Na2MgMn3O8 (R-3m)

Na2MgMn3O8 was built from Li2CoMn3O8 (R-3m) by replacing Co by Mg, then replacing Li by Na.

The DFT code relaxed the cell in PBE, with the DFT code's soft PAW datasets, plane waves to 420 eV, Gaussian smearing of 0.02 eV. That geometry also served for the hybrid HSE03. A copy was also relaxed with the machine-learned potential PET-OMat-S.

Computing times, on virtual CPUs of a shared Intel Xeon (Granite Rapids) server
Method | k-points | One run
PBE | 6×6×6 | 2.2 min on 1 CPU
r2SCAN | 6×6×6 | 2.2 min on 2 CPUs
HSE03 | 3×3×3 | 2.2 min on 2 CPUs
PET-OMat-S | n/a | under 1 s on 1 CPU
One run is the wall time to compute the 14-atom cell from scratch, at fixed geometry with those k-points, plus any analysis of its bands, orbitals and charges, which differs between methods.

The HSE03 k-mesh misses a band edge, which was reached by a step of 0.15 eV along the PBE bands. The formation energy's elemental references include antiferromagnetic fcc Mn. Bulk Na2MgMn3O8 was computed with parallel spins. At its relaxed geometry under PBE, the lower of two antiparallel starts ends within 15 meV per magnetic atom, so the true order is left open.

Trigonal, R-3m (No. 166, hexagonal axes), with a = 5.934 Å, c = 15.356 Å
Na 6c (0, 0, 0.1257)
O 6c (0, 0, 0.2693), 18h (0.1891, 0.3782, 0.0679)
Mn 9e (0, 1/2, 0)
Mg 3b (0, 0, 1/2)

Na has 4 O at 2.14 to 2.20 Å; Mg has 6 O at 2.12 Å; Mn has 6 O at 1.92 to 1.98 Å.

At 0 K, PET-OMat-S finds no imaginary vibration at the zone centre.

Band gap (eV): PBE gives 1.08, HSE03 gives 2.78
Formation energy (eV/atom): PBE gives −1.870
Spin moment per atom (μB): PBE gives 0.64, HSE03 gives 0.64
Volume per atom (Å³): PBE gives 11.15, PET-OMat-S gives 11.40
Bulk modulus (GPa): PET-OMat-S gives 111
Harmonic-mean electron mass (m_e): PBE gives 1.474

In PBE the valence edge is mainly O p and Mn d; the conduction edge is mainly Mn d.